Crystal record: Al5InGa2Sb2As6 (Pm)

This crystal was derived from In3GaPAs3 (Pm; itself made from InAs by substitution) by replacing 83.3% of the In by Al in an ordered pattern, then replacing P by Sb.

Method
Structure relaxed by PBEsol in the program VASP. Also run on that structure: the hybrid HSE06@PBE (GPAW). Relaxed separately: the machine-learned potential PET-MAD-S 1.6.

Computing times, on virtual CPUs of a shared server
Method | k-points | One run
PBEsol (VASP) | 5×7×2 | not given
SCAN (GPAW) | 5×7×2 | 21 min on 8 CPUs
HSE06@PBE (GPAW) | 3×4×1 | 2.3 min on 4 CPUs
PET-MAD-S 1.6 | n/a | under 1 s on 1 CPU
One run is the wall time to compute the 16-atom cell from scratch, at fixed geometry with those k-points, plus any analysis of its bands, orbitals and charges, which differs between methods.

Structure
The crystal is monoclinic (Pm). Its primitive cell in fractional coordinates:
a, b, c = 5.83, 4.136, 16.557 Å; α, β, γ = 90°, 89.82°, 90°
Sb 0.9966 0 0.7458
Sb 0.4992 0.5 0.134
Ga 0.2572 0 0.3773
Ga 0.2547 0 0.6145
As 0.0305 0 0.0007
As 0.9975 0 0.259
As 0.998 0 0.4963
As 0.4943 0.5 0.6168
As 0.4904 0.5 0.8668
As 0.4984 0.5 0.3809
Al 0.2253 0 0.1325
Al 0.7201 0.5 0.7421
Al 0.2607 0 0.8768
Al 0.7606 0.5 0.2641
Al 0.7563 0.5 0.4993
In 0.7603 0.5 0.993

Properties
Property | Method and value
Band gap (eV) | PBEsol gives 0.55, HSE06@PBE gives 1.29
Formation energy (eV/atom) | PBEsol gives −0.281, PET-MAD-S 1.6 gives −0.439
Volume per atom (Å³) | PBEsol gives 24.95, PET-MAD-S 1.6 gives 25.06
Bulk modulus (GPa) | PET-MAD-S 1.6 gives 61

In PBEsol the gap is nearly direct; the valence edge is mainly Sb p and As p. The tight-binding model GFN1-xTB has no result, as it failed a test of convergence.

Stability
At 0 K, PET-MAD-S 1.6 finds no imaginary vibration in a supercell of 64 atoms.